Relaxed structures: HfO2

Films of HfO2 with (001) faces were cut to different thicknesses. Each has the bulk's composition, and bare surfaces. The in-plane lattice was held at the bulk's, and all atoms relaxed.

The (001) surface of HfO2 (P42/mnm), 11.2 Å film, relaxed in PBEsol (Quantum ESPRESSO):
21
Lattice="4.8251 0 0 0 4.8251 0 0 0 22.5946" pbc="T T F"
O 3.811 1.015 6.475
O 1.015 3.811 6.475
Hf 2.413 2.413 6.705
Hf 0 0 7.892
O 1.47 1.47 8.109
O 3.355 3.355 8.109
O 3.884 0.941 9.668
O 0.941 3.884 9.668
Hf 2.413 2.413 9.754
Hf 0 0 11.297
O 1.471 1.471 11.297
O 3.354 3.354 11.297
Hf 2.413 2.413 12.841
O 3.884 0.941 12.926
O 0.941 3.884 12.926
O 1.47 1.47 14.486
O 3.355 3.355 14.486
Hf 0 0 14.702
Hf 2.413 2.413 15.889
O 3.811 1.015 16.119
O 1.015 3.811 16.119
